Relaxed structures: Ag2ZnSnS4

The crystal structure of Ag2ZnSnS4 was changed from Pmn21 to I-42m or I-4. The composition was held, and the atoms and the lattice relaxed within each structure's symmetry.

Ag2ZnSnS4 (Pmn21), relaxed in PBEsol (our DFT code):
{"group": "Pmn2_1", "cell": {"a": 7.692, "b": 7.033, "c": 6.578}, "sites": [["Ag", "4b", 0.2486, 0.6707, 0.5111], ["S", "2a", 0, 0.1483, 0.8643], ["S", "2a", 0, 0.8441, 0.3468], ["S", "4b", 0.2432, 0.667, 0.8871], ["Sn", "2a", 0, 0.157, 0.4958], ["Zn", "2a", 0, 0.8432, 0.9916]]}

Ag2ZnSnS4 (Pmn21), relaxed in LDA (CP2K):
{"group": "Pmn2_1", "cell": {"a": 7.603, "b": 6.964, "c": 6.529}, "sites": [["Ag", "4b", 0.248, 0.67, 0.5113], ["S", "2a", 0, 0.1493, 0.8635], ["S", "2a", 0, 0.8447, 0.3468], ["S", "4b", 0.2431, 0.6672, 0.8868], ["Sn", "2a", 0, 0.157, 0.4962], ["Zn", "2a", 0, 0.8442, 0.9923]]}

Ag2ZnSnS4 (I-4), relaxed in PBEsol (our DFT code):
{"group": "I-4", "cell": {"a": 5.716, "c": 10.906}, "sites": [["Ag", "2a", 0, 0, 0], ["Ag", "2d", 0, 0.5, 0.75], ["S", "8g", 0.2311, 0.7427, 0.3706], ["Sn", "2b", 0, 0, 0.5], ["Zn", "2c", 0, 0.5, 0.25]]}

Ag2ZnSnS4 (I-4), relaxed in LDA (CP2K):
{"group": "I-4", "cell": {"a": 5.66, "c": 10.809}, "sites": [["Ag", "2a", 0, 0, 0], ["Ag", "2d", 0, 0.5, 0.75], ["S", "8g", 0.2311, 0.7431, 0.3708], ["Sn", "2b", 0, 0, 0.5], ["Zn", "2c", 0, 0.5, 0.25]]}
